Zr2Ti2SiGe (Imma)

Zr2Ti2SiGe was derived from ZrTiSi (P4/nmm) by replacing 50% of the Si by Ge in an ordered pattern.

Method
r2SCAN: meta-GGA DFT (our DFT code), gave the structure
HSE06: hybrid DFT (our DFT code), relaxed for itself
PBEsol: plane-wave DFT (our DFT code), relaxed for itself

Computing times, on virtual CPUs of a shared AMD EPYC server
Method | k-points | One run
r2SCAN (our DFT code) | 6×6×6 | 76 s on 1 CPU
PBEsol (our DFT code) | 6×6×6 | 52 s on 1 CPU
MS1 (VASP) | 6×6×6 | not given
r2SCAN+D3(BJ) (our DFT code) | 6×6×6 | 69 s on 1 CPU
HSE06 (our DFT code) | 6×6×6 | 89 s on 8 CPUs
HISS (our DFT code) | 6×6×6 | 88 s on 8 CPUs
One run is the wall time to compute the 12-atom cell from scratch, at fixed geometry with those k-points, plus any analysis of its bands, orbitals and charges, which differs between methods.

HSE06 tends to make a metal's bands too wide and its moments too large, so a GGA is often nearer to measurement. The density of states is a broadened average over interpolated bands, and can be 20% or more from the value at the Fermi level itself. The k-mesh alone can make changes of about 3% in the density of states, so its trend here is hardly resolved.

Structure
data_Zr2Ti2SiGe
_symmetry_space_group_name_H-M 'Imma'
_symmetry_Int_Tables_number 74
_cell_length_a 5.397
_cell_length_b 5.397
_cell_length_c 14.731
_cell_angle_alpha 90
_cell_angle_beta 90
_cell_angle_gamma 90
loop_
_atom_site_label
_atom_site_fract_x
_atom_site_fract_y
_atom_site_fract_z
Ge1 0 0.25 0.3796
Si1 0 0.75 0.1211
Ti1 0.25 0.0024 0.75
Zr1 0 0.25 0.5729
Zr2 0 0.25 0.071

Properties
Formation energy (eV/atom): r2SCAN gives −0.823, HSE06 gives −0.835, PBEsol gives −0.825
Volume per atom (Å³): r2SCAN gives 17.88, HSE06 gives 17.75, PBEsol gives 17.40
Bulk modulus (GPa): HSE06 gives 141, PBEsol gives 140
Density of states within 0.4 eV of E_F (states/eV per atom): r2SCAN gives 0.77, HSE06 gives 0.61, PBEsol gives 0.83
Shear modulus (GPa): HSE06 gives 69, PBEsol gives 61
Debye temperature from elasticity (K): HSE06 gives 436, PBEsol gives 408

It has no band gap in r2SCAN, and the states at the Fermi level are mainly Ti d and Zr d. It has none in HSE06 or HISS either.

Stability
At 0 K, r2SCAN finds no imaginary vibration at the zone centre.